Computed properties of SbBiNAs (R3m)

SbBiNAs was modelled from InGaNAs (R3m; itself made from InN by substitution) by replacing In by Sb, then replacing Ga by Bi.

How was it computed?
Structure relaxed by PBE+D3(BJ) in the program VASP.

Computing times, on virtual CPUs of a shared server
Method | k-points | One run
PBE+D3(BJ) (VASP) | 9×9×9 | 56 s on 1 CPU
LAK (VASP) | 9×9×9 | 2.6 min on 1 CPU
One run is the wall time to compute the 4-atom cell from scratch, at fixed geometry with those k-points, plus any analysis of its bands, orbitals and charges, which differs between methods.

The cell's proportions changed by 42% as it relaxed.

Where are the atoms?
data_SbBiNAs
_symmetry_space_group_name_H-M 'R3m'
_symmetry_Int_Tables_number 160
_cell_length_a 3.802
_cell_length_b 3.802
_cell_length_c 20.387
_cell_angle_alpha 90
_cell_angle_beta 90
_cell_angle_gamma 120
loop_
_atom_site_label
_atom_site_fract_x
_atom_site_fract_y
_atom_site_fract_z
N1 0 0 0.7628
Bi1 0 0 0.4763
As1 0 0 0.2594
Sb1 0 0 0.0016

Bi has 3 N at 2.39 Å; Sb has 3 As at 2.68 Å.

What does the calculation predict?
Method | Formation energy (eV/atom) | Volume per atom (Å³)
PBE+D3(BJ) | 0.389 | 21.26

It has no band gap in PBE+D3(BJ).

What is known of its stability?
In PBE+D3(BJ) it is unstable against its elements.